Relaxed structures: Ca2RhPt3Si4

One point defect at a time was put into Ca2RhPt3Si4: Si vacancy (site 1 of 3); Pt vacancy (4-fold site); Ca-on-Pt antisite (4-fold site). The perfect cell has 40 atoms. Its lattice was held, and the atoms relaxed.

Ca2RhPt3Si4 (P-4m2), relaxed in r2SCAN:
{"group": "P-4m2", "cell": {"a": 4.104, "c": 10.111}, "sites": [["Ca", "2g", 0, 0.5, 0.2533], ["Pt", "1b", 0.5, 0.5, 0], ["Pt", "2g", 0, 0.5, 0.6295], ["Rh", "1a", 0, 0, 0], ["Si", "1c", 0.5, 0.5, 0.5], ["Si", "1d", 0, 0, 0.5], ["Si", "2g", 0, 0.5, 0.8686]]}

Ca2RhPt3Si4 (P-4m2), relaxed in PBEsol:
{"group": "P-4m2", "cell": {"a": 4.081, "c": 10.089}, "sites": [["Ca", "2g", 0, 0.5, 0.2529], ["Pt", "1b", 0.5, 0.5, 0], ["Pt", "2g", 0, 0.5, 0.63], ["Rh", "1a", 0, 0, 0], ["Si", "1c", 0.5, 0.5, 0.5], ["Si", "1d", 0, 0, 0.5], ["Si", "2g", 0, 0.5, 0.8681]]}

A neutral Si vacancy (site 1 of 3) in Ca2RhPt3Si4 (P-4m2), 40-atom cell, relaxed in r2SCAN:
{"group": "I-4m2", "cell": {"a": 8.209, "c": 20.222}, "sites": [["Ca", "8i", 0, 0.2502, 0.8733], ["Ca", "8i", 0, 0.2546, 0.3713], ["Pt", "2a", 0, 0, 0], ["Pt", "2b", 0, 0, 0.5], ["Pt", "4f", 0, 0.5, 0.0005], ["Pt", "8i", 0, 0.242, 0.1851], ["Pt", "8i", 0, 0.2521, 0.6851], ["Rh", "8g", 0.2497, 0.2497, 0.5], ["Si", "2d", 0, 0.5, 0.75], ["Si", "4e", 0, 0, 0.2539], ["Si", "8h", 0.2462, 0.2539, 0.25], ["Si", "8i", 0, 0.2491, 0.5656], ["Si", "8i", 0, 0.2511, 0.0658]]}

A neutral Si vacancy (site 1 of 3) in Ca2RhPt3Si4 (P-4m2), 40-atom cell, relaxed in PBEsol:
{"group": "I-4m2", "cell": {"a": 8.162, "c": 20.178}, "sites": [["Ca", "8i", 0, 0.2496, 0.8734], ["Ca", "8i", 0, 0.2538, 0.3718], ["Pt", "2a", 0, 0, 0], ["Pt", "2b", 0, 0, 0.5], ["Pt", "4f", 0, 0.5, 0.0004], ["Pt", "8i", 0, 0.2444, 0.1851], ["Pt", "8i", 0, 0.2521, 0.685], ["Rh", "8g", 0.2498, 0.2498, 0.5], ["Si", "2d", 0, 0.5, 0.75], ["Si", "4e", 0, 0, 0.2533], ["Si", "8h", 0.2462, 0.2538, 0.25], ["Si", "8i", 0, 0.2491, 0.5659], ["Si", "8i", 0, 0.2511, 0.0661]]}

A neutral Pt vacancy (4-fold site) in Ca2RhPt3Si4 (P-4m2), 40-atom cell, relaxed in r2SCAN:
{"group": "I-4m2", "cell": {"a": 8.209, "c": 20.222}, "sites": [["Ca", "8i", 0, 0.2503, 0.8753], ["Ca", "8i", 0, 0.2521, 0.3746], ["Pt", "2b", 0, 0, 0.5], ["Pt", "4f", 0, 0.5, 0.5015], ["Pt", "8i", 0, 0.2489, 0.6863], ["Pt", "8i", 0, 0.2495, 0.1826], ["Rh", "8g", 0.2481, 0.2481, 0.5], ["Si", "2c", 0, 0.5, 0.25], ["Si", "2d", 0, 0.5, 0.75], ["Si", "4e", 0, 0, 0.249], ["Si", "8h", 0.248, 0.252, 0.25], ["Si", "8i", 0, 0.2439, 0.059], ["Si", "8i", 0, 0.2459, 0.5658]]}

A neutral Pt vacancy (4-fold site) in Ca2RhPt3Si4 (P-4m2), 40-atom cell, relaxed in PBEsol:
{"group": "I-4m2", "cell": {"a": 8.162, "c": 20.178}, "sites": [["Ca", "8i", 0, 0.251, 0.8753], ["Ca", "8i", 0, 0.2525, 0.3751], ["Pt", "2b", 0, 0, 0.5], ["Pt", "4f", 0, 0.5, 0.5013], ["Pt", "8i", 0, 0.2486, 0.6862], ["Pt", "8i", 0, 0.2496, 0.182], ["Rh", "8g", 0.2476, 0.2476, 0.5], ["Si", "2c", 0, 0.5, 0.25], ["Si", "2d", 0, 0.5, 0.75], ["Si", "4e", 0, 0, 0.2486], ["Si", "8h", 0.2475, 0.2525, 0.25], ["Si", "8i", 0, 0.241, 0.0587], ["Si", "8i", 0, 0.2462, 0.5663]]}

A neutral Ca-on-Pt antisite (4-fold site) in Ca2RhPt3Si4 (P-4m2), 40-atom cell, relaxed in r2SCAN:
{"group": "I-4m2", "cell": {"a": 8.209, "c": 20.222}, "sites": [["Ca", "2a", 0, 0, 0], ["Ca", "8i", 0, 0.2434, 0.3723], ["Ca", "8i", 0, 0.2565, 0.8714], ["Pt", "2b", 0, 0, 0.5], ["Pt", "4f", 0, 0.5, 0.5024], ["Pt", "8i", 0, 0.2494, 0.1866], ["Pt", "8i", 0, 0.2506, 0.6858], ["Rh", "8g", 0.2483, 0.2483, 0.5], ["Si", "2c", 0, 0.5, 0.25], ["Si", "2d", 0, 0.5, 0.75], ["Si", "4e", 0, 0, 0.2511], ["Si", "8h", 0.249, 0.251, 0.75], ["Si", "8i", 0, 0.2465, 0.5653], ["Si", "8i", 0, 0.2767, 0.07]]}

A neutral Ca-on-Pt antisite (4-fold site) in Ca2RhPt3Si4 (P-4m2), 40-atom cell, relaxed in PBEsol:
{"group": "I-4m2", "cell": {"a": 8.162, "c": 20.178}, "sites": [["Ca", "2a", 0, 0, 0], ["Ca", "8i", 0, 0.2439, 0.3725], ["Ca", "8i", 0, 0.2563, 0.8715], ["Pt", "2b", 0, 0, 0.5], ["Pt", "4f", 0, 0.5, 0.503], ["Pt", "8i", 0, 0.2492, 0.1863], ["Pt", "8i", 0, 0.2506, 0.6855], ["Rh", "8g", 0.2484, 0.2484, 0.5], ["Si", "2c", 0, 0.5, 0.25], ["Si", "2d", 0, 0.5, 0.75], ["Si", "4e", 0, 0, 0.2512], ["Si", "8h", 0.2491, 0.2509, 0.75], ["Si", "8i", 0, 0.2461, 0.5657], ["Si", "8i", 0, 0.2764, 0.0698]]}
